Relaxed structures: K2Sb4S7

In K2Sb4S7, one Sb atom in 8 (4-fold site) was replaced by Si or Pb. All runs used one cell of 26 atoms, in which the atoms and the lattice relaxed.

Si substituting for Sb (4-fold site) in K2Sb4S7 (C2/c), 1 in 8, relaxed in r2SCAN (VASP):
26
Lattice="5.0181 -3.9978 -0.0169 4.9841 3.9533 0.0374 -1.1889 0.1246 18.0008" pbc="T T T"
Sb 3.051 0.068 0.473
S 5.264 1.644 0.632
Sb 4.793 -2.904 1.944
S 7.001 -1.956 2.2
S 3.552 -0.945 2.748
K 6.277 0.881 3.588
S 9.44 -0.081 4.506
K 2.768 0.928 5.203
S 5.503 -1.028 6.136
S 6.945 2.015 6.519
Sb 4.167 -3.034 6.663
Sb 6.037 0.263 8.215
S 3.706 1.122 8.506
S 4.967 -1.597 10.04
Si 3.454 -0.138 10.261
S 1.695 -1.327 10.554
Sb 4.327 3.545 11.092
S 3.698 1.128 11.949
K 6.207 -0.939 12.962
S 4.401 -3.64 13.271
K 2.402 -0.889 14.233
S 5.121 0.965 15.314
S 1.708 1.895 15.949
Sb 3.984 2.875 16.425
S 3.478 -1.591 17.402
Sb 5.645 -0.215 17.473

Si substituting for Sb (4-fold site) in K2Sb4S7 (C2/c), 1 in 8, relaxed in PBEsol (VASP):
26
Lattice="4.9512 -3.8985 -0.0519 4.9139 3.851 0.0071 -1.2896 0.1339 17.7447" pbc="T T T"
Sb 2.992 0.111 0.395
S 5.168 1.658 0.586
Sb 4.715 -2.87 1.808
S 6.949 -1.859 2.05
S 3.524 -0.907 2.679
K 6.187 0.897 3.523
S 9.305 -0.114 4.381
K 2.733 0.929 5.089
S 5.441 -0.995 6.044
S 6.837 2.004 6.434
Sb 4.12 -2.999 6.59
Sb 5.962 0.299 8.132
S 3.597 1.135 8.365
S 4.813 -1.655 9.832
Si 3.308 -0.171 10.075
S 1.534 -1.35 10.36
Sb 4.108 3.452 10.888
S 3.548 1.048 11.796
K 6 -0.94 12.737
S 4.192 -3.561 13.102
K 2.285 -0.887 14.032
S 4.943 0.965 15.026
S 1.548 1.853 15.706
Sb 3.816 2.909 16.066
S 3.332 -1.591 17.1
Sb 5.478 -0.137 17.249

Pb substituting for Sb (4-fold site) in K2Sb4S7 (C2/c), 1 in 8, relaxed in r2SCAN (VASP):
26
Lattice="5.1188 -3.8701 -0.029 5.2427 4.0285 -0.0665 -1.4263 -0.1047 17.8189" pbc="T T T"
Sb 3.445 0.267 0.572
S 5.402 1.703 0.641
Sb 5.161 -2.922 2.173
S 7.356 -1.861 2.27
S 3.817 -0.935 2.736
K 6.683 1.05 3.582
S -0.25 -0.07 4.429
K 3.089 0.994 5.258
S 5.825 -0.844 6.072
S 2.311 -1.922 6.557
Sb 4.529 -2.8 6.844
S 4.277 1.809 8.18
Sb 6.17 0.289 8.293
S 4.796 -1.691 9.35
Pb 2.416 -0.228 9.353
Sb 4.365 2.832 11.06
S 6.578 1.882 11.175
S 3.07 0.923 11.74
K 5.763 -0.981 12.433
S 4.075 -3.862 13.403
K 2.274 -0.994 14.125
S 5.17 0.992 14.986
S 1.634 1.936 15.44
Sb 3.839 2.964 15.595
S 3.575 -1.638 17.066
Sb 5.547 -0.224 17.139

Pb substituting for Sb (4-fold site) in K2Sb4S7 (C2/c), 1 in 8, relaxed in PBEsol (VASP):
26
Lattice="5.0335 -3.7596 -0.0725 5.1794 3.9447 -0.0793 -1.5063 -0.0366 17.5824" pbc="T T T"
Sb 3.35 0.281 0.461
S 5.32 1.735 0.587
Sb 5.047 -2.855 2.051
S 7.239 -1.753 2.146
S 3.71 -0.88 2.653
K 6.547 1.067 3.502
S -0.266 -0.091 4.385
K 3.003 1.015 5.166
S 5.679 -0.766 5.966
S 2.186 -1.867 6.474
Sb 4.431 -2.749 6.756
S 4.174 1.903 8.062
Sb 6.086 0.355 8.187
S 4.658 -1.661 9.221
Pb 2.306 -0.136 9.166
Sb 4.242 2.879 10.833
S 6.462 1.893 10.93
S 2.971 0.954 11.547
K 5.618 -0.894 12.245
S 3.94 -3.67 13.176
K 2.171 -0.935 13.894
S 5.046 1.019 14.779
S 1.524 1.905 15.274
Sb 3.725 2.984 15.425
S 3.426 -1.59 16.832
Sb 5.413 -0.159 16.956
